Computed properties of Ti3VSi2C2 (P3m1)

Ti3VSi2C2 was built from Ti3VAl2C2 (P3m1; itself made from Ti2AlC by substitution) by replacing Al by Si.

How was it computed?
PBEsol: plane-wave DFT (our DFT code), gave the structure
PET-OMat-S: machine-learned potential, relaxed for itself

Computing times, on virtual CPUs of a shared Intel Xeon (Granite Rapids) server
Method | k-points | One run
PBEsol (our DFT code) | 15×15×3 | 74 s on 1 CPU
LAK (VASP) | 15×15×3 | not given
PET-OMat-S | n/a | under 1 s on 1 CPU
One run is the wall time to compute the 8-atom cell from scratch, at fixed geometry with those k-points, plus any analysis of its bands, orbitals and charges, which differs between methods.

The formation energy's elemental references include diamond-cubic C. The density of states is a broadened average over interpolated bands, and can be 20% or more from the value at the Fermi level itself.

Where are the atoms?
The crystal is trigonal (P3m1). Its primitive cell in extended XYZ format, in Å:
8
Lattice="1.4924 -2.5848 0 -2.9847 0 0 0 0 -12.6021" pbc="T T T"
C -1.492 -0.862 -0.031
C -1.492 -0.862 -6.215
Si 0 -1.723 -3.235
Si 0 0 -9.426
Ti 0 -1.723 -11.456
Ti 0 0 -1.212
Ti 0 -1.723 -7.402
V 0 0 -5.129

What does the calculation predict?
Method | Formation energy (eV/atom) | Volume per atom (Å³) | Bulk modulus (GPa) | Density of states at E_F (states/eV per atom)
PBEsol | −0.827 | 12.15 | n/a | 0.54
PET-OMat-S | −0.761 | 12.53 | 174 | n/a

It has no band gap in PBEsol, and the states at the Fermi level are mainly Ti d and V d.

What is known of its stability?
At 0 K, PET-OMat-S finds no imaginary vibration in a supercell of 32 atoms.